Relaxed structures: Ti3Mo4

Biaxial strain was applied to Ti3Mo4 in the (001) plane. Positive strain is tensile. The atoms and the rest of the lattice relaxed, so that the only stress is the imposed one.

Ti3Mo4 (I4/mmm), -1.6% biaxial strain in the (001) plane, relaxed in r2SCAN:
{"group": "I4/mmm", "cell": {"a": 3.091, "c": 22.981}, "sites": [["Mo", "4e", 0, 0, 0.1385], ["Mo", "4e", 0, 0, 0.4269], ["Ti", "2a", 0, 0, 0], ["Ti", "4e", 0, 0, 0.2911]]}

Ti3Mo4 (I4/mmm), -1.6% biaxial strain in the (001) plane, relaxed in PBEsol:
{"group": "I4/mmm", "cell": {"a": 3.068, "c": 22.726}, "sites": [["Mo", "4e", 0, 0, 0.139], ["Mo", "4e", 0, 0, 0.4272], ["Ti", "2a", 0, 0, 0], ["Ti", "4e", 0, 0, 0.2904]]}

Ti3Mo4 (I4/mmm), -1.6% biaxial strain in the (001) plane, relaxed in HSE06:
{"group": "I4/mmm", "cell": {"a": 3.073, "c": 23.07}, "sites": [["Mo", "4e", 0, 0, 0.1378], ["Mo", "4e", 0, 0, 0.4267], ["Ti", "2a", 0, 0, 0], ["Ti", "4e", 0, 0, 0.2921]]}

Ti3Mo4 (I4/mmm), -1.6% biaxial strain in the (001) plane, relaxed in HSEsol:
{"group": "I4/mmm", "cell": {"a": 3.051, "c": 22.867}, "sites": [["Mo", "4e", 0, 0, 0.1381], ["Mo", "4e", 0, 0, 0.4268], ["Ti", "2a", 0, 0, 0], ["Ti", "4e", 0, 0, 0.2917]]}

Ti3Mo4 (I4/mmm), -0.8% biaxial strain in the (001) plane, relaxed in r2SCAN:
{"group": "I4/mmm", "cell": {"a": 3.116, "c": 22.815}, "sites": [["Mo", "4e", 0, 0, 0.1387], ["Mo", "4e", 0, 0, 0.4268], ["Ti", "2a", 0, 0, 0], ["Ti", "4e", 0, 0, 0.2912]]}

Ti3Mo4 (I4/mmm), -0.8% biaxial strain in the (001) plane, relaxed in PBEsol:
{"group": "I4/mmm", "cell": {"a": 3.093, "c": 22.555}, "sites": [["Mo", "4e", 0, 0, 0.1393], ["Mo", "4e", 0, 0, 0.4271], ["Ti", "2a", 0, 0, 0], ["Ti", "4e", 0, 0, 0.2905]]}

Ti3Mo4 (I4/mmm), -0.8% biaxial strain in the (001) plane, relaxed in HSE06:
{"group": "I4/mmm", "cell": {"a": 3.098, "c": 22.92}, "sites": [["Mo", "4e", 0, 0, 0.138], ["Mo", "4e", 0, 0, 0.4266], ["Ti", "2a", 0, 0, 0], ["Ti", "4e", 0, 0, 0.2923]]}

Ti3Mo4 (I4/mmm), -0.8% biaxial strain in the (001) plane, relaxed in HSEsol:
{"group": "I4/mmm", "cell": {"a": 3.076, "c": 22.715}, "sites": [["Mo", "4e", 0, 0, 0.1383], ["Mo", "4e", 0, 0, 0.4267], ["Ti", "2a", 0, 0, 0], ["Ti", "4e", 0, 0, 0.2919]]}

Ti3Mo4 (I4/mmm), +0.8% biaxial strain in the (001) plane, relaxed in r2SCAN:
{"group": "I4/mmm", "cell": {"a": 3.167, "c": 22.499}, "sites": [["Mo", "4e", 0, 0, 0.1392], ["Mo", "4e", 0, 0, 0.4267], ["Ti", "2a", 0, 0, 0], ["Ti", "4e", 0, 0, 0.2913]]}

Ti3Mo4 (I4/mmm), +0.8% biaxial strain in the (001) plane, relaxed in PBEsol:
{"group": "I4/mmm", "cell": {"a": 3.143, "c": 22.223}, "sites": [["Mo", "4e", 0, 0, 0.1399], ["Mo", "4e", 0, 0, 0.427], ["Ti", "2a", 0, 0, 0], ["Ti", "4e", 0, 0, 0.2906]]}

Ti3Mo4 (I4/mmm), +0.8% biaxial strain in the (001) plane, relaxed in HSE06:
{"group": "I4/mmm", "cell": {"a": 3.148, "c": 22.59}, "sites": [["Mo", "4e", 0, 0, 0.1387], ["Mo", "4e", 0, 0, 0.4264], ["Ti", "2a", 0, 0, 0], ["Ti", "4e", 0, 0, 0.2926]]}

Ti3Mo4 (I4/mmm), +0.8% biaxial strain in the (001) plane, relaxed in HSEsol:
{"group": "I4/mmm", "cell": {"a": 3.126, "c": 22.38}, "sites": [["Mo", "4e", 0, 0, 0.139], ["Mo", "4e", 0, 0, 0.4266], ["Ti", "2a", 0, 0, 0], ["Ti", "4e", 0, 0, 0.2923]]}

Ti3Mo4 (I4/mmm), +1.6% biaxial strain in the (001) plane, relaxed in r2SCAN:
{"group": "I4/mmm", "cell": {"a": 3.192, "c": 22.343}, "sites": [["Mo", "4e", 0, 0, 0.1395], ["Mo", "4e", 0, 0, 0.4267], ["Ti", "2a", 0, 0, 0], ["Ti", "4e", 0, 0, 0.2912]]}

Ti3Mo4 (I4/mmm), +1.6% biaxial strain in the (001) plane, relaxed in PBEsol:
{"group": "I4/mmm", "cell": {"a": 3.168, "c": 22.059}, "sites": [["Mo", "4e", 0, 0, 0.1402], ["Mo", "4e", 0, 0, 0.427], ["Ti", "2a", 0, 0, 0], ["Ti", "4e", 0, 0, 0.2906]]}

Ti3Mo4 (I4/mmm), +1.6% biaxial strain in the (001) plane, relaxed in HSE06:
{"group": "I4/mmm", "cell": {"a": 3.173, "c": 22.423}, "sites": [["Mo", "4e", 0, 0, 0.139], ["Mo", "4e", 0, 0, 0.4264], ["Ti", "2a", 0, 0, 0], ["Ti", "4e", 0, 0, 0.2926]]}

Ti3Mo4 (I4/mmm), +1.6% biaxial strain in the (001) plane, relaxed in HSEsol:
{"group": "I4/mmm", "cell": {"a": 3.151, "c": 22.214}, "sites": [["Mo", "4e", 0, 0, 0.1394], ["Mo", "4e", 0, 0, 0.4265], ["Ti", "2a", 0, 0, 0], ["Ti", "4e", 0, 0, 0.2923]]}

Ti3Mo4 (I4/mmm), +1.6% biaxial strain in the (001) plane, other dimensions held, relaxed in r2SCAN:
{"group": "I4/mmm", "cell": {"a": 3.192, "c": 22.656}, "sites": [["Mo", "4e", 0, 0, 0.1389], ["Mo", "4e", 0, 0, 0.4266], ["Ti", "2a", 0, 0, 0], ["Ti", "4e", 0, 0, 0.2918]]}

Ti3Mo4 (I4/mmm), +1.6% biaxial strain in the (001) plane, other dimensions held, relaxed in PBEsol:
{"group": "I4/mmm", "cell": {"a": 3.168, "c": 22.389}, "sites": [["Mo", "4e", 0, 0, 0.1395], ["Mo", "4e", 0, 0, 0.4269], ["Ti", "2a", 0, 0, 0], ["Ti", "4e", 0, 0, 0.2911]]}

Ti3Mo4 (I4/mmm), +1.6% biaxial strain in the (001) plane, other dimensions held, relaxed in HSE06:
{"group": "I4/mmm", "cell": {"a": 3.173, "c": 22.761}, "sites": [["Mo", "4e", 0, 0, 0.1383], ["Mo", "4e", 0, 0, 0.4263], ["Ti", "2a", 0, 0, 0], ["Ti", "4e", 0, 0, 0.2933]]}

Ti3Mo4 (I4/mmm), +1.6% biaxial strain in the (001) plane, other dimensions held, relaxed in HSEsol:
{"group": "I4/mmm", "cell": {"a": 3.151, "c": 22.554}, "sites": [["Mo", "4e", 0, 0, 0.1386], ["Mo", "4e", 0, 0, 0.4265], ["Ti", "2a", 0, 0, 0], ["Ti", "4e", 0, 0, 0.293]]}
